Trigonal CuGeSbTe from first principles

This crystal was derived from CuGeAsTe (R3m) by replacing As by Sb.

r2SCAN: meta-GGA DFT (our DFT code), gave the structure
HSE06: hybrid DFT (our DFT code), relaxed for itself
PBEsol: plane-wave DFT (our DFT code), relaxed for itself
SevenNet-0: machine-learned potential, relaxed for itself

Computing times, on virtual CPUs of a shared AMD EPYC server
Method | k-points | One run
r2SCAN (our DFT code) | 11×11×11 | 1.9 min on 1 CPU
PBEsol (our DFT code) | 11×11×11 | 56 s on 1 CPU
v2-sregTM (VASP) | 11×11×11 | not given
r2SCAN+D3(BJ)-ATM (our DFT code) | 11×11×11 | 60 s on 1 CPU
HSE12s (our DFT code) | 9×9×9 | 61 s on 8 CPUs
HSE06 (our DFT code) | 9×9×9 | 62 s on 8 CPUs
SevenNet-0 | n/a | under 1 s on 1 CPU
One run is the wall time to compute the 4-atom cell from scratch, at fixed geometry with those k-points, plus any analysis of its bands, orbitals and charges, which differs between methods.

The Fermi velocity is from interpolated bands, which at times puts it 10 to 20% too low. HSE06 tends to make a metal's bands too wide and its moments too large, so a GGA is often nearer to measurement. The density of states is a broadened average over interpolated bands, and can be 20% or more from the value at the Fermi level itself.

The crystal is trigonal (R3m). Its primitive cell in extended XYZ format, in Å:
4
Lattice="-4.2534 0 0 2.1267 -3.6836 0 2.1267 1.2279 6.9417" pbc="T T T"
Cu 0 0 0.131
Ge -2.127 -1.228 3.381
Sb 0 -2.456 4.52
Te -2.127 -1.228 0.765

Formation energy (eV/atom): r2SCAN gives −0.039, HSE06 gives −0.087, PBEsol gives 0.013, SevenNet-0 gives −0.029
Volume per atom (Å³): r2SCAN gives 27.19, HSE06 gives 27.34, PBEsol gives 26.67, SevenNet-0 gives 28.20
Bulk modulus (GPa): PBEsol gives 58, SevenNet-0 gives 47
Density of states at E_F (states/eV per atom): r2SCAN gives 0.18, HSE06 gives 0.09, PBEsol gives 0.20
Shear modulus (GPa): PBEsol gives 22, SevenNet-0 gives 9
Debye temperature from elasticity (K): PBEsol gives 212, SevenNet-0 gives 136
Highest phonon at Γ (cm⁻¹): r2SCAN gives 237, HSE06 gives 253, PBEsol gives 232, SevenNet-0 gives 186
Mean Fermi velocity (10⁵ m/s): r2SCAN gives 5.0, PBEsol gives 5.3

It has no band gap in r2SCAN. It has none in HSE12s or HSE06 either.

At 0 K, r2SCAN finds no imaginary vibration at the zone centre.